Relaxed structures: Hf3Sn2S3Se7

One point defect at a time was put into Hf3Sn2S3Se7: S vacancy (site 2 of 3); Se vacancy (site 5 of 7); S-on-Sn antisite (site 2 of 2). The perfect cell has 45 atoms. Its lattice was held, and the atoms relaxed.

A neutral S vacancy (site 2 of 3) in Hf3Sn2S3Se7 (P3m1), 45-atom cell, spin-polarized, relaxed in r2SCAN+D3(BJ):
{"group": "P31m", "cell": {"a": 6.482, "c": 30.718}, "sites": [["Hf", "3c", 0, 0.3334, 0.5988], ["Hf", "3c", 0, 0.3337, 0.2004], ["Hf", "3c", 0, 0.3885, 0.4011], ["S", "1a", 0, 0, 0.6429], ["S", "2b", "1/3", "2/3", 0.4501], ["S", "2b", "1/3", "2/3", 0.6428], ["S", "3c", 0, 0.6667, 0.1564], ["Se", "1a", 0, 0, 0.0554], ["Se", "1a", 0, 0, 0.252], ["Se", "1a", 0, 0, 0.8482], ["Se", "2b", "1/3", "2/3", 0.0554], ["Se", "2b", "1/3", "2/3", 0.2525], ["Se", "2b", "1/3", "2/3", 0.8482], ["Se", "3c", 0, 0.6666, 0.7439], ["Se", "3c", 0, 0.6667, 0.9511], ["Se", "3c", 0, 0.6675, 0.5468], ["Se", "3c", 0, 0.7004, 0.3537], ["Sn", "3c", 0, 0.3333, 0.0032], ["Sn", "3c", 0, 0.3333, 0.7961]]}

A neutral S vacancy (site 2 of 3) in Hf3Sn2S3Se7 (P3m1), 45-atom cell, spin-polarized, relaxed in rVV10 (doubtful):
{"group": "P31m", "cell": {"a": 6.59, "c": 30.509}, "sites": [["Hf", "3c", 0, 0.3333, 0.5989], ["Hf", "3c", 0, 0.3338, 0.2002], ["Hf", "3c", 0, 0.3894, 0.4016], ["S", "1a", 0, 0, 0.6433], ["S", "2b", "1/3", "2/3", 0.4512], ["S", "2b", "1/3", "2/3", 0.6432], ["S", "3c", 0, 0.6666, 0.1559], ["Se", "1a", 0, 0, 0.0567], ["Se", "1a", 0, 0, 0.2529], ["Se", "1a", 0, 0, 0.8507], ["Se", "2b", "1/3", "2/3", 0.0567], ["Se", "2b", "1/3", "2/3", 0.2535], ["Se", "2b", "1/3", "2/3", 0.8507], ["Se", "3c", 0, 0.6666, 0.7425], ["Se", "3c", 0, 0.6667, 0.9485], ["Se", "3c", 0, 0.668, 0.5458], ["Se", "3c", 0, 0.7008, 0.3529], ["Sn", "3c", 0, 0.3333, 0.0026], ["Sn", "3c", 0, 0.3333, 0.7967]]}

A neutral S vacancy (site 2 of 3) in Hf3Sn2S3Se7 (P3m1), 45-atom cell, spin-polarized, relaxed in r2SCAN+rVV10:
{"group": "P31m", "cell": {"a": 6.483, "c": 30.73}, "sites": [["Hf", "3c", 0, 0.3334, 0.5987], ["Hf", "3c", 0, 0.3337, 0.2006], ["Hf", "3c", 0, 0.388, 0.401], ["S", "1a", 0, 0, 0.6428], ["S", "2b", "1/3", "2/3", 0.45], ["S", "2b", "1/3", "2/3", 0.6428], ["S", "3c", 0, 0.6667, 0.1565], ["Se", "1a", 0, 0, 0.0554], ["Se", "1a", 0, 0, 0.2522], ["Se", "1a", 0, 0, 0.8483], ["Se", "2b", "1/3", "2/3", 0.0554], ["Se", "2b", "1/3", "2/3", 0.2526], ["Se", "2b", "1/3", "2/3", 0.8483], ["Se", "3c", 0, 0.6667, 0.7439], ["Se", "3c", 0, 0.6667, 0.951], ["Se", "3c", 0, 0.6675, 0.5468], ["Se", "3c", 0, 0.6999, 0.3535], ["Sn", "3c", 0, 0.3333, 0.0031], ["Sn", "3c", 0, 0.3333, 0.7962]]}

A neutral Se vacancy (site 5 of 7) in Hf3Sn2S3Se7 (P3m1), 45-atom cell, relaxed in r2SCAN+D3(BJ):
44
Lattice="-5.6133 3.2408 0 0 -6.4817 0 0 0 30.718" pbc="T T T"
Sn -2.011 -3.161 0.089
Sn -3.882 0.079 0.089
Sn -0.136 0.077 0.091
Se -0.136 -4.243 1.687
Se -2.008 -1.003 1.687
Se -3.876 2.237 1.692
S -3.784 -2.138 4.784
S -0.041 -2.138 4.784
S -1.912 1.103 4.784
Hf -1.912 -3.218 6.145
Hf -3.783 0.023 6.145
Hf -0.041 0.023 6.145
Se -0.039 -4.299 7.728
Se -1.911 -1.058 7.728
Se -3.782 2.182 7.728
Se -3.698 -2.187 10.836
Se -5.57 1.054 10.836
Se -1.827 1.054 10.836
Hf -1.826 -3.268 12.419
Hf -3.697 -0.027 12.419
Hf -5.568 3.214 12.419
S -5.567 -1.108 13.78
S -1.825 -1.108 13.78
S -3.696 2.133 13.78
Se -3.583 -2.252 16.85
Se -5.456 0.987 16.85
Se -1.718 0.991 16.849
Hf -1.713 -3.334 18.434
Hf -3.584 -0.092 18.434
Hf -5.454 3.148 18.429
S -5.457 -1.179 19.788
S -1.708 -1.168 19.788
S -3.585 2.069 19.806
Se -3.417 -1.986 22.841
Se -5.603 0.71 22.841
Sn -0.198 0.113 23.96
Sn -1.866 -3.014 24.696
Sn -3.937 -0.119 24.696
Se -3.958 2.284 25.791
Se -0.169 -4.362 26.176
Se -1.921 -0.915 26.176
Se -3.885 -2.086 29.205
Se -0.137 -2.076 29.205
Se -2.018 1.164 29.209

A neutral Se vacancy (site 5 of 7) in Hf3Sn2S3Se7 (P3m1), 45-atom cell, relaxed in rVV10:
44
Lattice="-5.7075 3.2952 0 0 -6.5904 0 0 0 30.5088" pbc="T T T"
Sn -2.055 -3.207 0.073
Sn -3.959 0.087 0.073
Sn -0.147 0.084 0.07
Se -0.148 -4.309 1.714
Se -2.05 -1.014 1.714
Se -3.95 2.28 1.722
S -3.845 -2.175 4.732
S -0.04 -2.175 4.732
S -1.942 1.12 4.732
Hf -1.942 -3.274 6.094
Hf -3.844 0.022 6.094
Hf -0.039 0.022 6.094
Se -0.037 -4.373 7.704
Se -1.94 -1.078 7.704
Se -3.842 2.217 7.704
Se -3.765 -2.221 10.733
Se -5.667 1.074 10.733
Se -1.862 1.074 10.733
Hf -1.86 -3.321 12.343
Hf -3.763 -0.025 12.343
Hf -5.665 3.27 12.343
S -5.665 -1.124 13.705
S -1.86 -1.124 13.705
S -3.762 2.171 13.705
Se -3.648 -2.287 16.704
Se -5.551 1.006 16.704
Se -1.752 1.011 16.703
Hf -1.746 -3.388 18.312
Hf -3.647 -0.091 18.312
Hf -5.548 3.202 18.311
S -5.553 -1.197 19.669
S -1.74 -1.184 19.669
S -3.65 2.106 19.691
Se -3.444 -2.029 22.647
Se -5.673 0.7 22.647
Sn -0.172 0.098 23.761
Sn -1.894 -3.087 24.569
Sn -3.982 -0.112 24.569
Se -4.044 2.334 25.707
Se -0.153 -4.472 26.065
Se -1.912 -0.928 26.065
Se -3.962 -2.116 28.928
Se -0.149 -2.103 28.928
Se -2.068 1.193 28.935

A neutral Se vacancy (site 5 of 7) in Hf3Sn2S3Se7 (P3m1), 45-atom cell, relaxed in r2SCAN+rVV10:
44
Lattice="-5.6143 3.2414 0 0 -6.4828 0 0 0 30.7301" pbc="T T T"
Sn -2.012 -3.16 0.089
Sn -3.884 0.08 0.089
Sn -0.137 0.078 0.09
Se -0.137 -4.243 1.689
Se -2.009 -1.002 1.689
Se -3.877 2.238 1.695
S -3.781 -2.14 4.79
S -0.038 -2.14 4.79
S -1.909 1.101 4.79
Hf -1.909 -3.221 6.153
Hf -3.78 0.02 6.153
Hf -0.037 0.02 6.153
Se -0.036 -4.302 7.738
Se -1.907 -1.061 7.738
Se -3.779 2.181 7.738
Se -3.695 -2.189 10.839
Se -5.567 1.052 10.839
Se -1.824 1.052 10.839
Hf -1.822 -3.271 12.424
Hf -3.694 -0.029 12.424
Hf -5.565 3.212 12.424
S -5.564 -1.11 13.787
S -1.821 -1.11 13.787
S -3.693 2.131 13.787
Se -3.581 -2.254 16.853
Se -5.454 0.986 16.853
Se -1.716 0.99 16.852
Hf -1.711 -3.336 18.438
Hf -3.582 -0.094 18.438
Hf -5.452 3.147 18.434
S -5.455 -1.181 19.795
S -1.706 -1.17 19.795
S -3.583 2.068 19.813
Se -3.429 -1.982 22.845
Se -5.613 0.718 22.845
Sn -0.21 0.12 23.965
Sn -1.877 -3.011 24.702
Sn -3.946 -0.111 24.702
Se -3.972 2.292 25.801
Se -0.178 -4.358 26.183
Se -1.929 -0.91 26.183
Se -3.887 -2.085 29.215
Se -0.139 -2.075 29.215
Se -2.02 1.165 29.219

A neutral S-on-Sn antisite (site 2 of 2) in Hf3Sn2S3Se7 (P3m1), 45-atom cell, relaxed in r2SCAN+D3(BJ):
{"group": "P31m", "cell": {"a": 6.482, "c": 30.718}, "sites": [["Hf", "1a", 0, 0, 0.1992], ["Hf", "1a", 0, 0, 0.4042], ["Hf", "1a", 0, 0, 0.6007], ["Hf", "2b", "1/3", "2/3", 0.1992], ["Hf", "2b", "1/3", "2/3", 0.4042], ["Hf", "2b", "1/3", "2/3", 0.6006], ["S", "1a", 0, 0, 0.797], ["S", "3c", 0, 0.3334, 0.1549], ["S", "3c", 0, 0.6662, 0.645], ["S", "3c", 0, 0.6667, 0.4485], ["Se", "3c", 0, 0.3181, 0.7463], ["Se", "3c", 0, 0.333, 0.5491], ["Se", "3c", 0, 0.3333, 0.3527], ["Se", "3c", 0, 0.3345, 0.9492], ["Se", "3c", 0, 0.6667, 0.2508], ["Se", "3c", 0, 0.6674, 0.0534], ["Se", "3c", 0, 0.6825, 0.8477], ["Sn", "1a", 0, 0, 0.0011], ["Sn", "2b", "1/3", "2/3", 0.0015], ["Sn", "2b", "1/3", "2/3", 0.797]]}

A neutral S-on-Sn antisite (site 2 of 2) in Hf3Sn2S3Se7 (P3m1), 45-atom cell, relaxed in rVV10:
{"group": "P31m", "cell": {"a": 6.59, "c": 30.509}, "sites": [["Hf", "1a", 0, 0, 0.1992], ["Hf", "1a", 0, 0, 0.4046], ["Hf", "1a", 0, 0, 0.6006], ["Hf", "2b", "1/3", "2/3", 0.1992], ["Hf", "2b", "1/3", "2/3", 0.4046], ["Hf", "2b", "1/3", "2/3", 0.6006], ["S", "1a", 0, 0, 0.7975], ["S", "3c", 0, 0.3334, 0.1545], ["S", "3c", 0, 0.6663, 0.6453], ["S", "3c", 0, 0.6667, 0.4493], ["Se", "3c", 0, 0.3176, 0.7447], ["Se", "3c", 0, 0.3331, 0.5478], ["Se", "3c", 0, 0.3333, 0.3518], ["Se", "3c", 0, 0.3355, 0.9467], ["Se", "3c", 0, 0.6667, 0.252], ["Se", "3c", 0, 0.6682, 0.0549], ["Se", "3c", 0, 0.6832, 0.8503], ["Sn", "1a", 0, 0, 0.0004], ["Sn", "2b", "1/3", "2/3", 0.0012], ["Sn", "2b", "1/3", "2/3", 0.7974]]}

A neutral S-on-Sn antisite (site 2 of 2) in Hf3Sn2S3Se7 (P3m1), 45-atom cell, relaxed in r2SCAN+rVV10:
{"group": "P31m", "cell": {"a": 6.483, "c": 30.73}, "sites": [["Hf", "1a", 0, 0, 0.1994], ["Hf", "1a", 0, 0, 0.4042], ["Hf", "1a", 0, 0, 0.6006], ["Hf", "2b", "1/3", "2/3", 0.1994], ["Hf", "2b", "1/3", "2/3", 0.4042], ["Hf", "2b", "1/3", "2/3", 0.6005], ["S", "1a", 0, 0, 0.7969], ["S", "3c", 0, 0.3334, 0.155], ["S", "3c", 0, 0.6662, 0.6449], ["S", "3c", 0, 0.6667, 0.4486], ["Se", "3c", 0, 0.318, 0.7461], ["Se", "3c", 0, 0.3331, 0.5489], ["Se", "3c", 0, 0.3333, 0.3526], ["Se", "3c", 0, 0.3346, 0.9492], ["Se", "3c", 0, 0.6667, 0.251], ["Se", "3c", 0, 0.6675, 0.0535], ["Se", "3c", 0, 0.6825, 0.8477], ["Sn", "1a", 0, 0, 0.0011], ["Sn", "2b", "1/3", "2/3", 0.0015], ["Sn", "2b", "1/3", "2/3", 0.7969]]}
